Relaxed structures: Mg5ZnO6

In Mg5ZnO6, a fraction x of the Zn atoms was replaced by Cd. Every composition used one cell of 24 atoms with 2 of these sites, and the atoms and the lattice relaxed.

Mg5CdO6 (C2/m), relaxed in PBE (VASP):
{"group": "C2/m", "cell": {"a": 16.032, "b": 3.068, "c": 5.341, "beta": 109.44}, "sites": [["Cd", "2c", 0, 0, 0.5], ["Mg", "2b", 0, 0.5, 0], ["Mg", "4i", 0.1687, 0.5, 0.5007], ["Mg", "4i", 0.1703, 0, 0.0063], ["O", "4i", 0.0871, 0, 0.2384], ["O", "4i", 0.0941, 0.5, 0.778], ["O", "4i", 0.2486, 0, 0.7443]]}
